Computed properties of Hf3ZrTiSe10 (Cm)

The starting structure is that of HfSe2 (P-3m1), with 1/5 of the Hf replaced by Ti and 1/5 of the Hf replaced by Zr in one ordered arrangement.

How was it computed?
We optimised the atoms and lattice with plane-wave HSE06+D3 in VASP, keeping the symmetry. We then ran r2SCAN (our DFT code) and TM (VASP) on the result. For comparison we relaxed it with r2SCAN+D3(BJ) (our DFT code).

Computing times, on virtual CPUs of a shared AMD EPYC server
Method | k-points | One run
HSE06+D3 (VASP) | 3×2×3 | not given
r2SCAN+D3(BJ) (our DFT code) | 8×4×8 | 2 min on 8 CPUs
r2SCAN (our DFT code) | 8×4×8 | 2.3 min on 4 CPUs
TM (VASP) | 8×4×8 | not given
One run is the wall time to compute the 15-atom cell from scratch, at fixed geometry with those k-points, plus any analysis of its bands, orbitals and charges, which differs between methods. Semilocal runs correct the energies, forces and stresses of HSE06+D3 (VASP) for a coarse k-mesh, and a single run's time leaves them out.

HSE06+D3 (VASP): In tests on layered crystals, this functional mostly had a layer's own lattice within 1%, but put the layers 2 to 3% too far apart. TM is Tao and Mo's meta-GGA, which comes from an expansion of the density matrix. TM typically makes a semiconductor's gap 1.0 eV too narrow. The HSE06+D3 k-mesh is coarse, which can put its gap about 0.1 eV off.

Where are the atoms?
The crystal is monoclinic (Cm). Its primitive cell in fractional coordinates:
a, b, c = 3.712, 8.969, 11.663 Å; α, β, γ = 102.1°, 99.16°, 90°
Ti 0.1999 0.6002 0.3998
Se 0.312 0.6174 0.624
Se 0.8843 0.9816 0.7687
Se 0.7174 0.8044 0.4347
Se 0.2815 0.185 0.5631
Se 0.1178 0.0152 0.2357
Se 0.6824 0.3961 0.3648
Se 0.5169 0.2151 0.0338
Se 0.0877 0.5828 0.1754
Se 0.9143 0.4202 0.8286
Se 0.4856 0.7821 0.9712
Zr 0.3993 0.201 0.7987
Hf 0.001 0.9987 0.0019
Hf 0.7972 0.4016 0.5944
Hf 0.6026 0.7985 0.2051

What does the calculation predict?
Band gap (eV): HSE06+D3 gives 0.80, r2SCAN+D3(BJ) gives 0.36, r2SCAN gives 0.35, TM gives 0.22
Formation energy (eV/atom): r2SCAN+D3(BJ) gives −1.499
Volume per atom (Å³): HSE06+D3 gives 24.97, r2SCAN+D3(BJ) gives 24.66

In HSE06+D3 the gap is indirect; the valence edge is mainly Se p.